Crystal record: Ba2Lu2S5 (Ima2)

This crystal was derived from Ba2Lu2O5 (Ima2) by replacing O by S.

We optimised the atoms and lattice with plane-wave r2SCAN in VASP, keeping the symmetry. We then ran the hybrid HSE06 (VASP) on the result. For comparison we relaxed it with PBEsol (VASP) and the machine-learned potential SevenNet-0.

Computing times, on virtual CPUs of a shared AMD EPYC server
Method | k-points | One run
r2SCAN (VASP) | 3×3×3 | 4.4 min on 16 CPUs
PBEsol (VASP) | 3×3×3 | 4.7 min on 8 CPUs
HSE06 (VASP) | 2×2×2 | 12 min on 16 CPUs
SevenNet-0 | n/a | under 1 s on 1 CPU
One run is the wall time to compute the 18-atom cell from scratch, at fixed geometry with those k-points, plus any analysis of its bands, orbitals and charges, which differs between methods.

The formation energy's elemental references include the S8 molecule.

{"space_group": "Ima2 (No. 46)", "abc_angstrom": [19.654, 7.548, 7.148], "angles": [90, 90, 90], "sites": [["S", "4b", 0.25, 0.111, 0.098], ["S", "8c", 0.0138, 0.2455, 0.26], ["S", "8c", 0.1377, 0.5636, 0.0364], ["Ba", "8c", 0.6026, 0.0302, 0.005], ["Lu", "4a", 0, 0, 0.5135], ["Lu", "4b", 0.25, 0.0777, 0.4567]]}

Ba has 7 S at 3.15 to 3.43 Å.

At 0 K, SevenNet-0 finds no imaginary vibration in a supercell of 72 atoms.

Band gap (eV): r2SCAN gives 2.42, HSE06 gives 3.02, PBEsol gives 1.76
Formation energy (eV/atom): r2SCAN gives −2.345, PBEsol gives −2.056, SevenNet-0 gives −2.060
Volume per atom (Å³): r2SCAN gives 29.45, PBEsol gives 28.36, SevenNet-0 gives 29.92
Bulk modulus (GPa): SevenNet-0 gives 43
Harmonic-mean electron mass (m_e): r2SCAN gives 0.446, PBEsol gives 0.399
Harmonic-mean hole mass (m_e): r2SCAN gives 0.52, PBEsol gives 0.47

In r2SCAN the gap is direct; the valence edge is mainly S p; the conduction edge is mainly Lu d.